Relaxed structures: Zr3MoN4

Films of Zr3MoN4 with (11-20) faces were cut to different thicknesses. Each has the bulk's composition, and bare surfaces. The in-plane lattice was held at the bulk's, and all atoms relaxed.

Zr3MoN4 (P-6m2), relaxed in PBE (Quantum ESPRESSO):
{"group": "P-6m2", "cell": {"a": 3.108, "c": 11.05}, "sites": [["Mo", "1a", 0, 0, 0], ["N", "2i", "2/3", "1/3", 0.1157], ["N", "2i", "2/3", "1/3", 0.3742], ["Zr", "1b", 0, 0, 0.5], ["Zr", "2h", "1/3", "2/3", 0.2503]]}

The (11-20) surface of Zr3MoN4 (P-6m2), 4.7 Å film, relaxed in PBE (Quantum ESPRESSO):
24
Lattice="11.0497 0 0 0 5.3837 0 0 0 16.1103" pbc="T T F"
Zr 2.669 0.618 6.545
Zr 8.381 0.618 6.545
Zr 5.525 2.978 6.537
N 1.284 4.534 6.645
N 4.11 4.467 6.572
N 6.939 4.467 6.572
N 9.766 4.534 6.645
Mo 0 3.002 6.9
Zr 5.525 0.056 8.055
Mo 0 0.162 8.055
N 1.422 1.68 8.055
N 9.628 1.68 8.055
N 4.163 1.795 8.055
N 6.886 1.795 8.055
Zr 2.743 3.502 8.055
Zr 8.307 3.502 8.055
Mo 0 3.002 9.21
N 1.284 4.534 9.465
N 4.11 4.467 9.539
N 6.939 4.467 9.539
N 9.766 4.534 9.465
Zr 2.669 0.618 9.566
Zr 8.381 0.618 9.566
Zr 5.525 2.978 9.574

The (11-20) surface of Zr3MoN4 (P-6m2), 6.2 Å film, relaxed in PBE (Quantum ESPRESSO):
32
Lattice="11.0497 0 0 0 5.3837 0 0 0 17.6655" pbc="T T F"
Zr 2.62 0.65 6.526
Zr 8.429 0.65 6.526
Zr 5.525 3.007 6.499
N 4.099 4.514 6.588
N 6.95 4.514 6.588
N 1.283 4.501 6.672
N 9.767 4.501 6.672
Mo 0 2.95 6.868
N 4.13 1.793 7.882
N 6.919 1.793 7.882
Zr 5.525 0.069 8.04
Zr 2.739 3.512 8.026
Zr 8.311 3.512 8.026
Mo 0 0.044 8.114
N 1.326 1.735 8.074
N 9.723 1.735 8.074
Zr 2.739 0.82 9.639
Zr 8.311 0.82 9.639
Mo 0 2.736 9.552
Zr 5.525 2.761 9.626
N 1.326 4.427 9.591
N 9.723 4.427 9.591
N 4.13 4.485 9.784
N 6.919 4.485 9.784
Mo 0 0.259 10.797
N 1.283 1.809 10.994
N 9.767 1.809 10.994
N 4.099 1.822 11.078
N 6.95 1.822 11.078
Zr 2.62 3.342 11.14
Zr 8.429 3.342 11.14
Zr 5.525 0.315 11.166

The (11-20) surface of Zr3MoN4 (P-6m2), 7.8 Å film, relaxed in PBE (Quantum ESPRESSO):
40
Lattice="11.0497 0 0 0 5.3837 0 0 0 19.2206" pbc="T T F"
Zr 2.655 0.643 6.519
Zr 8.395 0.643 6.519
Zr 5.525 2.974 6.468
N 4.089 4.484 6.53
N 6.961 4.484 6.53
N 1.26 4.556 6.72
N 9.79 4.556 6.72
Mo 0 2.983 6.915
N 4.127 1.783 7.883
N 6.923 1.783 7.883
Zr 5.525 0.017 8
Zr 2.749 3.529 8.007
Zr 8.301 3.529 8.007
Mo 0 0.099 8.147
N 1.307 1.768 8.126
N 9.743 1.768 8.126
Zr 2.778 0.821 9.61
Zr 8.272 0.821 9.61
Mo 0 2.61 9.61
Zr 5.525 2.692 9.61
N 1.311 4.513 9.61
N 4.146 4.458 9.61
N 6.904 4.458 9.61
N 9.738 4.513 9.61
Mo 0 0.099 11.074
N 1.307 1.768 11.095
N 9.743 1.768 11.095
Zr 5.525 0.017 11.221
Zr 2.749 3.529 11.213
Zr 8.301 3.529 11.213
N 4.127 1.783 11.338
N 6.923 1.783 11.338
Mo 0 2.983 12.306
N 1.26 4.556 12.5
N 9.79 4.556 12.5
Zr 2.655 0.643 12.702
Zr 8.395 0.643 12.702
N 4.089 4.484 12.69
N 6.961 4.484 12.69
Zr 5.525 2.974 12.752
